Crystal record: MgZn6In (P-6m2)

MgZn6In was derived from MgCu6In (Amm2) by replacing Cu by Zn.

How was it computed?
We optimised the atoms and lattice with plane-wave r2SCAN in our DFT code, keeping the symmetry. For comparison we relaxed it with the hybrid HSE06 (our DFT code), PBEsol (our DFT code) and the machine-learned potential PET-OMAD-S.

Computing times, on virtual CPUs of a shared AMD EPYC server
Method | k-points | One run
r2SCAN (our DFT code) | 8×8×8 | 60 s on 1 CPU
PBEsol (our DFT code) | 8×8×8 | 46 s on 1 CPU
r2SCAN+rVV10 (VASP) | 8×8×8 | not given
HSE06 (our DFT code) | 7×7×7 | 63 s on 6 CPUs
PET-OMAD-S | n/a | under 1 s on 1 CPU
One run is the wall time to compute the 8-atom cell from scratch, at fixed geometry with those k-points, plus any analysis of its bands, orbitals and charges, which differs between methods.

A machine-learned potential finds that this structure, once disturbed, distorts and gains at least 15 meV per atom. HSE06 tends to make a metal's bands too wide and its moments too large, so a GGA is often nearer to measurement. The density of states is a broadened average over interpolated bands, and can be 20% or more from the value at the Fermi level itself.

What does the calculation predict?
Property | Method and value
Formation energy (eV/atom) | r2SCAN gives 0.051, HSE06 gives 0.041, PBEsol gives 0.046, PET-OMAD-S gives 0.025
Volume per atom (Å³) | r2SCAN gives 16.52, HSE06 gives 17.32, PBEsol gives 16.32, PET-OMAD-S gives 16.31
Density of states at E_F (states/eV per atom) | r2SCAN gives 0.31, HSE06 gives 0.28, PBEsol gives 0.33
Highest phonon at Γ (cm⁻¹) | PBEsol gives 254, PET-OMAD-S gives 261

It has no band gap in r2SCAN, and the states at the Fermi level are mainly Zn s and Zn p. It has none in HSE06 either.

What is known of its stability?
At 0 K, PBEsol finds it unstable against strain. In r2SCAN it is unstable against its elements.

Where are the atoms?
The crystal is hexagonal (P-6m2). Its primitive cell in extended XYZ format, in Å:
8
Lattice="4.3681 0 0 0 2.9553 5.1187 0 -2.9553 5.1187" pbc="T T T"
Mg 0 0 0.168
Zn 0 0 5.125
Zn 2.184 0 1.924
Zn 0 -1.337 2.809
Zn 0 1.337 2.809
Zn 2.184 -1.435 4.409
Zn 2.184 1.435 4.409
In 2.184 0 6.993